Relaxed structures: MoO2

In MoO2, every Mo atom was replaced by Ti, Cr or W. Each began in the structure of MoO2, and the atoms and the lattice relaxed within its symmetry.

MoO2 (R3m), relaxed in rVV10 (our DFT code):
{"group": "R3m", "cell": {"a": 2.848, "c": 14.782}, "sites": [["Mo", "3a", 0, 0, 0], ["O", "3a", 0, 0, 0.5833], ["O", "3a", 0, 0, 0.75]]}

MoO2 (R3m), relaxed in optB88-vdW (VASP):
{"group": "R3m", "cell": {"a": 2.827, "c": 14.857}, "sites": [["Mo", "3a", 0, 0, 0], ["O", "3a", 0, 0, 0.5842], ["O", "3a", 0, 0, 0.7492]]}

MoO2 (R3m), relaxed in HSE06+D3(BJ) (VASP):
{"group": "R3m", "cell": {"a": 2.782, "c": 14.508}, "sites": [["Mo", "3a", 0, 0, 0], ["O", "3a", 0, 0, 0.2503], ["O", "3a", 0, 0, 0.4163]]}

MoO2 (R3m), relaxed in LDA (SIESTA):
{"group": "R3m", "cell": {"a": 2.784, "c": 14.396}, "sites": [["Mo", "3a", 0, 0, 0], ["O", "3a", 0, 0, 0.2489], ["O", "3a", 0, 0, 0.4177]]}

TiO2 (R3m), unstable to distortion according to a learned potential, relaxed in rVV10 (our DFT code):
{"group": "R3m", "cell": {"a": 2.899, "c": 14.323}, "sites": [["O", "3a", 0, 0, 0.2543], ["O", "3a", 0, 0, 0.4123], ["Ti", "3a", 0, 0, 0]]}

TiO2 (R3m), unstable to distortion according to a learned potential, relaxed in HSE06+D3(BJ) (VASP):
{"group": "R3m", "cell": {"a": 2.845, "c": 13.874}, "sites": [["O", "3a", 0, 0, 0.5871], ["O", "3a", 0, 0, 0.7463], ["Ti", "3a", 0, 0, 0]]}

TiO2 (R3m), unstable to distortion according to a learned potential, relaxed in LDA (SIESTA):
{"group": "R3m", "cell": {"a": 2.835, "c": 13.667}, "sites": [["O", "3a", 0, 0, 0.2518], ["O", "3a", 0, 0, 0.4148], ["Ti", "3a", 0, 0, 0.0001]]}

CrO2 (R3m), relaxed in r2SCAN+D3(BJ) (our DFT code):
{"group": "R3m", "cell": {"a": 2.596, "c": 14.643}, "sites": [["Cr", "3a", 0, 0, 0], ["O", "3a", 0, 0, 0.5885], ["O", "3a", 0, 0, 0.7449]]}

CrO2 (R3m), relaxed in rVV10 (our DFT code):
{"group": "R3m", "cell": {"a": 2.643, "c": 14.539}, "sites": [["Cr", "3a", 0, 0, 0], ["O", "3a", 0, 0, 0.5867], ["O", "3a", 0, 0, 0.7466]]}

CrO2 (R3m), relaxed in HSE06+D3(BJ) (VASP):
{"group": "R3m", "cell": {"a": 2.573, "c": 14.525}, "sites": [["Cr", "3a", 0, 0, 0], ["O", "3a", 0, 0, 0.5884], ["O", "3a", 0, 0, 0.745]]}

CrO2 (R3m), relaxed in LDA (SIESTA):
{"group": "R3m", "cell": {"a": 2.57, "c": 14.05}, "sites": [["Cr", "3a", 0, 0, 0], ["O", "3a", 0, 0, 0.5852], ["O", "3a", 0, 0, 0.7482]]}

WO2 (R3m), relaxed in optB88-vdW (VASP):
{"group": "R3m", "cell": {"a": 2.839, "c": 14.944}, "sites": [["O", "3a", 0, 0, 0.2503], ["O", "3a", 0, 0, 0.4163], ["W", "3a", 0, 0, 0]]}

WO2 (R3m), relaxed in HSE06+D3(BJ) (VASP):
{"group": "R3m", "cell": {"a": 2.8, "c": 14.585}, "sites": [["O", "3a", 0, 0, 0.5831], ["O", "3a", 0, 0, 0.7503], ["W", "3a", 0, 0, 0]]}

WO2 (R3m), relaxed in LDA (SIESTA):
{"group": "R3m", "cell": {"a": 2.793, "c": 14.478}, "sites": [["O", "3a", 0, 0, 0.2488], ["O", "3a", 0, 0, 0.4178], ["W", "3a", 0, 0, 0]]}

TiO2 (R3m), held on the lattice of MoO2, relaxed in r2SCAN+D3(BJ) (our DFT code):
{"group": "R3m", "cell": {"a": 2.803, "c": 14.845}, "sites": [["O", "3a", 0, 0, 0.2575], ["O", "3a", 0, 0, 0.4091], ["Ti", "3a", 0, 0, 0]]}

TiO2 (R3m), held on the lattice of MoO2, relaxed in rVV10 (our DFT code):
{"group": "R3m", "cell": {"a": 2.848, "c": 14.782}, "sites": [["O", "3a", 0, 0, 0.2562], ["O", "3a", 0, 0, 0.4104], ["Ti", "3a", 0, 0, 0]]}

TiO2 (R3m), held on the lattice of MoO2, relaxed in HSE06+D3(BJ) (VASP):
{"group": "R3m", "cell": {"a": 2.782, "c": 14.511}, "sites": [["O", "3a", 0, 0, 0.2564], ["O", "3a", 0, 0, 0.4102], ["Ti", "3a", 0, 0, 0]]}

TiO2 (R3m), held on the lattice of MoO2, relaxed in LDA (SIESTA):
{"group": "R3m", "cell": {"a": 2.784, "c": 14.397}, "sites": [["O", "3a", 0, 0, 0.5886], ["O", "3a", 0, 0, 0.7448], ["Ti", "3a", 0, 0, 0]]}
